Relaxed structures: Pb2SnTiO6

Biaxial strain was applied to Pb2SnTiO6 in the (001) plane. Positive strain is tensile. The atoms and the rest of the lattice relaxed, so that the only stress is the imposed one.

Pb2SnTiO6 (P4mm), -1.5% biaxial strain in the (001) plane, relaxed in PBE (VASP) (doubtful):
{"group": "P4mm", "cell": {"a": 5.584, "c": 4.577}, "sites": [["O", "1a", 0, 0, 0.1492], ["O", "1b", 0.5, 0.5, 0.1014], ["O", "4d", 0.2436, 0.2436, 0.6382], ["Pb", "2c", 0, 0.5, 0.9834], ["Sn", "1b", 0.5, 0.5, 0.5394], ["Ti", "1a", 0, 0, 0.5292]]}

Pb2SnTiO6 (P4mm), -3% biaxial strain in the (001) plane, relaxed in PBE (VASP):
{"group": "P4mm", "cell": {"a": 5.499, "c": 4.881}, "sites": [["O", "1a", 0, 0, 0.1687], ["O", "1b", 0.5, 0.5, 0.1155], ["O", "4d", 0.2444, 0.2444, 0.6431], ["Pb", "2c", 0, 0.5, 0.969], ["Sn", "1b", 0.5, 0.5, 0.5201], ["Ti", "1a", 0, 0, 0.5242]]}

Pb2SnTiO6 (P4mm), -4.5% biaxial strain in the (001) plane, relaxed in PBE (VASP):
{"group": "P4mm", "cell": {"a": 5.414, "c": 5.043}, "sites": [["O", "1a", 0, 0, 0.1758], ["O", "1b", 0.5, 0.5, 0.1217], ["O", "4d", 0.2448, 0.2448, 0.6448], ["Pb", "2c", 0, 0.5, 0.9646], ["Sn", "1b", 0.5, 0.5, 0.5122], ["Ti", "1a", 0, 0, 0.521]]}

Pb2SnTiO6 (P4mm), -4.5% biaxial strain in the (001) plane, other dimensions held, relaxed in PBE (VASP):
{"group": "P4mm", "cell": {"a": 5.414, "c": 4.306}, "sites": [["O", "1a", 0, 0, 0.1175], ["O", "1b", 0.5, 0.5, 0.0863], ["O", "4d", 0.2427, 0.2427, 0.6315], ["Pb", "2c", 0, 0.5, 0.0143], ["Sn", "1b", 0.5, 0.5, 0.5526], ["Ti", "1a", 0, 0, 0.5281]]}
